Crystal record: Ti3NbRu3Co (P4mm)

This crystal was modelled from Ti3TaRu3Co (P4mm; itself made from TiRu by substitution) by replacing Ta by Nb.

VASP relaxed the cell in PBEsol, with PBE PAW potentials (Ti_sv, Co, Nb_sv, Ru_pv), a 450 eV cutoff, Gaussian smearing of 0.1 eV. That geometry also served for the hybrid HSE06 (our DFT code).

Computing times, on virtual CPUs of a shared AMD EPYC server
Method | k-points | One run
PBEsol (VASP) | 13×13×3 | not given
r2SCAN (our DFT code) | 13×13×3 | 90 s on 1 CPU
HSE06 (our DFT code) | 11×11×3 | 64 s on 12 CPUs
One run is the wall time to compute the 8-atom cell from scratch, at fixed geometry with those k-points, plus any analysis of its bands, orbitals and charges, which differs between methods.

The anisotropy is the energy with the spins across an axis, as a mean over such directions, less that with them along it. Here that axis is the crystal's main axis of symmetry. It is the spin-orbit part alone, with no dipolar or shape energy, for a perfectly ordered crystal at 0 K, from the magnetic force theorem on a finer k-mesh than the one listed (in the first method, 21×21×5). In tests on 17 metals, PBEsol gave the measured sign for 16, but came within a factor of two for only 10. HSE06 tends to make a metal's bands too wide and its moments too large, so a GGA is often nearer to measurement. Bulk Ti3NbRu3Co was computed with parallel spins. At its relaxed geometry under PBEsol, one antiparallel start ends about 20 meV per magnetic atom higher, and no other order was tried.

The crystal is tetragonal (P4mm). Its primitive cell in POSCAR format:
Ti3NbRu3Co
1.0
3.0372 0 0
0 3.0372 0
0 0 12.2249
Ti Co Ru Nb
3 1 3 1
Direct
0 0 0.0028
0 0 0.5013
0 0 0.2524
0.5 0.5 0.6158
0.5 0.5 0.8792
0.5 0.5 0.3766
0.5 0.5 0.1269
0 0 0.7451

At 0 K, PBEsol in our DFT code finds no imaginary vibration at the zone centre.

Formation energy (eV/atom): PBEsol gives −0.550
Spin moment per atom (μB): PBEsol gives 0.18, HSE06 gives 0.24
Volume per atom (Å³): PBEsol gives 14.10
Magnetocrystalline anisotropy (positive for an easy axis), in meV/atom: PBEsol gives 0.003

It has no band gap in PBEsol. It has none in HSE06 either. LDA in our DFT code disagrees on the spin moment per atom, giving 0.00 μB.